Cd4ZnSe2Te3 (Imm2)

The starting structure is that of CdTe (F-43m), with 2/5 of the Te replaced by Se and 1/5 of the Cd replaced by Zn in one ordered arrangement.

The geometry is from PBEsol (VASP, 450 eV cutoff) under symmetry constraints. Single-point runs followed with r2SCAN (VASP) and PBE (Quantum ESPRESSO). Values from the machine-learned potential PET-OMAD-S follow a separate relaxation.

Computing times, on virtual CPUs of a shared server
Method | k-points | One run
PBEsol (VASP) | 5×5×5 | not given
PBE (Quantum ESPRESSO) | 5×5×5 | 7.1 min on 6 CPUs
r2SCAN (VASP) | 5×5×5 | not given
PET-OMAD-S | n/a | under 1 s on 1 CPU
One run is the wall time to compute the 10-atom cell from scratch, at fixed geometry with those k-points, plus any analysis of its bands, orbitals and charges, which differs between methods.

Spin-orbit coupling is left out of the properties listed below, though the crystal holds Te.

Property | Method and value
Band gap (eV) | PBEsol gives 0.49, r2SCAN gives 1.07, PBE gives 0.59
Formation energy (eV/atom) | PBEsol gives −0.442, PET-OMAD-S gives −0.448
Volume per atom (Å³) | PBEsol gives 30.48, PET-OMAD-S gives 30.46
Bulk modulus (GPa) | PET-OMAD-S gives 45
Harmonic-mean electron mass (m_e) | PBEsol gives 0.052
Harmonic-mean hole mass (m_e) | PBEsol gives 0.14

In PBEsol the gap is direct; the valence edge is mainly Te p.

At 0 K, PET-OMAD-S finds no imaginary vibration in a supercell of 40 atoms.

Orthorhombic, Imm2 (No. 44), with a = 4.425 Å, b = 4.426 Å, c = 31.131 Å
Zn 2a (0, 0, 0.1969)
Se 2b (1/2, 0, 0.0485), 2b (1/2, 0, 0.4546)
Cd 2a (0, 0, 0.0015), 2a (0, 0, 0.4073), 2a (0, 0, 0.7985), 2a (0, 0, 0.5957)
Te 2b (0, 1/2, 0.3529), 2b (1/2, 0, 0.2436), 2b (0, 1/2, 0.1504)

Zn has 4 Te at 2.64 to 2.65 Å.